Relaxed structures: ScIn2Al2N5

The amount of Cd in ScIn2Al2N5 was varied, by putting it in place of one Al atom (site 1 of 2) in cells of 30 and 20 atoms. In each cell the atoms and the lattice relaxed.

ScIn2Al2N5 (R3m), relaxed in PBEsol (VASP):
{"group": "R3m", "cell": {"a": 3.329, "c": 41.204}, "sites": [["Al", "3a", 0, 0, 0.6041], ["Al", "3a", 0, 0, 0.9971], ["In", "3a", 0, 0, 0.2045], ["In", "3a", 0, 0, 0.3964], ["N", "3a", 0, 0, 0.0424], ["N", "3a", 0, 0, 0.2575], ["N", "3a", 0, 0, 0.4486], ["N", "3a", 0, 0, 0.65], ["N", "3a", 0, 0, 0.85], ["Sc", "3a", 0, 0, 0.7995]]}

ScIn2Al2N5 (R3m), relaxed in r2SCAN (VASP):
{"group": "R3m", "cell": {"a": 3.335, "c": 41.343}, "sites": [["Al", "3a", 0, 0, 0.6043], ["Al", "3a", 0, 0, 0.9971], ["In", "3a", 0, 0, 0.2047], ["In", "3a", 0, 0, 0.3961], ["N", "3a", 0, 0, 0.0421], ["N", "3a", 0, 0, 0.2577], ["N", "3a", 0, 0, 0.4483], ["N", "3a", 0, 0, 0.6499], ["N", "3a", 0, 0, 0.8502], ["Sc", "3a", 0, 0, 0.7995]]}

Cd substituting for Al (site 1 of 2) in ScIn2Al2N5 (R3m), 16.7% Cd, spin-polarized, relaxed in PBEsol (VASP):
30
Lattice="-5.0436 -2.9119 0.0006 5.0441 -2.9128 -0.0003 1.6799 0.9699 13.8129" pbc="T T T"
Al -1.681 -2.912 0.147
Al 1.681 -2.913 0.147
Cd 0 0 0.201
N 0 -3.613 0.759
N -1.916 -1.106 0.759
N 1.915 -1.107 0.758
Al 0 -3.853 2.614
Al -1.707 -0.986 2.614
Al 1.707 -0.987 2.614
N -3.384 -1.954 3.178
N 3.384 -1.954 3.179
N 0 -1.917 3.179
In -3.37 -1.946 5.343
In 0 -1.933 5.347
In 3.37 -1.946 5.347
N -1.682 -2.912 6.205
N 1.681 -2.914 6.205
N 0.001 0 6.229
Sc -1.687 -2.909 8.296
Sc 1.681 -2.919 8.295
Sc 0.006 0.003 8.311
N -0.014 -3.871 8.997
N -1.671 -0.965 8.997
N 1.685 -0.989 8.997
In -0.032 -3.866 11.161
In -1.654 -0.955 11.161
In 1.681 -1.007 11.161
N -3.365 -1.943 11.824
N -0.002 -1.942 12.048
N 3.362 -1.943 12.048

Cd substituting for Al (site 1 of 2) in ScIn2Al2N5 (R3m), 16.7% Cd, spin-polarized, relaxed in r2SCAN (VASP):
30
Lattice="-5.0606 -2.9217 -0.0002 5.0611 -2.9226 0.0001 1.6872 0.9741 13.8457" pbc="T T T"
Al -1.687 -2.923 0.146
Al 1.686 -2.923 0.146
Cd 0 0 0.2
N -0.001 -3.607 0.763
N -1.939 -1.119 0.764
N 1.937 -1.12 0.763
Al 0 -3.86 2.613
Al -1.717 -0.991 2.614
Al 1.718 -0.993 2.613
N -3.397 -1.961 3.175
N 3.398 -1.962 3.177
N 0 -1.921 3.177
In -3.381 -1.952 5.352
In 3.383 -1.952 5.357
In 0.001 -1.938 5.356
N -1.687 -2.921 6.208
N 1.688 -2.923 6.209
N 0.002 0.001 6.238
Sc -1.691 -2.917 8.312
Sc 1.689 -2.928 8.312
Sc 0.008 0.005 8.332
N -0.012 -3.882 9.029
N -1.675 -0.967 9.029
N 1.693 -0.993 9.029
In -0.036 -3.875 11.2
In -1.655 -0.955 11.2
In 1.687 -1.016 11.2
N -3.377 -1.95 11.842
N -0.001 -1.948 12.089
N 3.374 -1.95 12.089

Cd substituting for Al (site 1 of 2) in ScIn2Al2N5 (R3m), 25% Cd, spin-polarized, relaxed in PBEsol (VASP):
20
Lattice="3.361 0 0 -1.6805 -2.9107 0 -1.6805 0.9702 -28.0808" pbc="T T T"
Cd 0 -1.94 -28.029
N 0 0 -27.003
Al 0 0 -25.137
N -1.68 -0.97 -24.598
In -1.68 -0.97 -22.417
N 0 -1.94 -21.563
Sc 0 -1.94 -19.484
N 0 0 -18.781
In 0 0 -16.628
N -1.68 -0.97 -15.797
Al 1.68 -0.97 -13.932
N 0 -1.94 -13.374
Al 0 -1.94 -11.48
N 0 0 -10.944
In 0 0 -8.758
N 1.68 -0.97 -7.909
Sc 1.68 -0.97 -5.823
N 0 -1.94 -5.125
In 0 -1.94 -2.959
N 0 0 -2.125

Cd substituting for Al (site 1 of 2) in ScIn2Al2N5 (R3m), 25% Cd, spin-polarized, relaxed in r2SCAN (VASP):
20
Lattice="3.3689 0 0 -1.6845 -2.9176 0 -1.6845 0.9725 -28.2381" pbc="T T T"
Cd 0 -1.945 -28.221
N 0 0 -27.122
Al 0 0 -25.258
N -1.684 -0.973 -24.723
In -1.684 -0.973 -22.529
N 0 -1.945 -21.676
Sc 0 -1.945 -19.579
N 0 0 -18.863
In 0 0 -16.7
N -1.684 -0.973 -15.87
Al 1.684 -0.973 -14.01
N 0 -1.945 -13.449
Al 0 -1.945 -11.561
N 0 0 -11.021
In 0 0 -8.825
N 1.684 -0.973 -7.972
Sc 1.684 -0.973 -5.873
N 0 -1.945 -5.159
In 0 -1.945 -2.988
N 0 0 -2.161
